Relaxed structures: MnFe

Biaxial strain was applied to MnFe in the (010) plane. Positive strain is tensile. The atoms and the rest of the lattice relaxed, so that the only stress is the imposed one.

MnFe (Cmmm), spin-polarized, relaxed in r2SCAN (doubtful):
{"group": "Cmmm", "cell": {"a": 3.795, "b": 11.103, "c": 3.851}, "sites": [["Fe", "2c", 0, 0.5, 0.5], ["Fe", "4i", 0, 0.3318, 0], ["Mn", "2a", 0, 0, 0], ["Mn", "4j", 0, 0.1656, 0.5]]}

MnFe (Cmmm), -2.4% biaxial strain in the (010) plane, spin-polarized, relaxed in PBEsol (doubtful):
{"group": "Cmmm", "cell": {"a": 3.385, "b": 10.612, "c": 3.389}, "sites": [["Fe", "2c", 0, 0.5, 0.5], ["Fe", "4i", 0, 0.3322, 0], ["Mn", "2a", 0, 0, 0], ["Mn", "4j", 0, 0.1652, 0.5]]}

MnFe (Cmmm), -2.4% biaxial strain in the (010) plane, spin-polarized, relaxed in r2SCAN (doubtful):
{"group": "Cmmm", "cell": {"a": 3.374, "b": 12.103, "c": 3.796}, "sites": [["Fe", "2c", 0, 0.5, 0.5], ["Fe", "4i", 0, 0.3267, 0], ["Mn", "2a", 0, 0, 0], ["Mn", "4j", 0, 0.1625, 0.5]]}

MnFe (Cmmm), -1.2% biaxial strain in the (010) plane, spin-polarized, relaxed in PBEsol (doubtful):
{"group": "Cmmm", "cell": {"a": 3.426, "b": 10.501, "c": 3.431}, "sites": [["Fe", "2c", 0, 0.5, 0.5], ["Fe", "4i", 0, 0.3321, 0], ["Mn", "2a", 0, 0, 0], ["Mn", "4j", 0, 0.1651, 0.5]]}

MnFe (Cmmm), -1.2% biaxial strain in the (010) plane, spin-polarized, relaxed in r2SCAN (doubtful):
{"group": "Cmmm", "cell": {"a": 3.415, "b": 11.938, "c": 3.843}, "sites": [["Fe", "2c", 0, 0.5, 0.5], ["Fe", "4i", 0, 0.3269, 0], ["Mn", "2a", 0, 0, 0], ["Mn", "4j", 0, 0.1625, 0.5]]}

MnFe (Cmmm), +1.2% biaxial strain in the (010) plane, spin-polarized, relaxed in PBEsol (doubtful):
{"group": "Cmmm", "cell": {"a": 3.51, "b": 10.251, "c": 3.514}, "sites": [["Fe", "2c", 0, 0.5, 0.5], ["Fe", "4i", 0, 0.3319, 0], ["Mn", "2a", 0, 0, 0], ["Mn", "4j", 0, 0.1649, 0.5]]}

MnFe (Cmmm), +1.2% biaxial strain in the (010) plane, spin-polarized, relaxed in r2SCAN (doubtful):
{"group": "Cmmm", "cell": {"a": 3.498, "b": 11.612, "c": 3.936}, "sites": [["Fe", "2c", 0, 0.5, 0.5], ["Fe", "4i", 0, 0.3274, 0], ["Mn", "2a", 0, 0, 0], ["Mn", "4j", 0, 0.1627, 0.5]]}

MnFe (Cmmm), +2.4% biaxial strain in the (010) plane, spin-polarized, relaxed in PBEsol (doubtful):
{"group": "Cmmm", "cell": {"a": 3.551, "b": 10.124, "c": 3.556}, "sites": [["Fe", "2c", 0, 0.5, 0.5], ["Fe", "4i", 0, 0.3317, 0], ["Mn", "2a", 0, 0, 0], ["Mn", "4j", 0, 0.1647, 0.5]]}

MnFe (Cmmm), +2.4% biaxial strain in the (010) plane, spin-polarized, relaxed in r2SCAN (doubtful):
{"group": "Cmmm", "cell": {"a": 3.54, "b": 11.44, "c": 3.983}, "sites": [["Fe", "2c", 0, 0.5, 0.5], ["Fe", "4i", 0, 0.3277, 0], ["Mn", "2a", 0, 0, 0], ["Mn", "4j", 0, 0.1631, 0.5]]}

MnFe (Cmmm), +2.4% biaxial strain in the (010) plane, other dimensions held, spin-polarized, relaxed in PBEsol (doubtful):
{"group": "Cmmm", "cell": {"a": 3.551, "b": 10.38, "c": 3.556}, "sites": [["Fe", "2c", 0, 0.5, 0.5], ["Fe", "4i", 0, 0.3317, 0], ["Mn", "2a", 0, 0, 0], ["Mn", "4j", 0, 0.1645, 0.5]]}

MnFe (Cmmm), +2.4% biaxial strain in the (010) plane, other dimensions held, spin-polarized, relaxed in r2SCAN (doubtful):
{"group": "Cmmm", "cell": {"a": 3.54, "b": 11.369, "c": 3.983}, "sites": [["Fe", "2c", 0, 0.5, 0.5], ["Fe", "4i", 0, 0.3279, 0], ["Mn", "2a", 0, 0, 0], ["Mn", "4j", 0, 0.1632, 0.5]]}
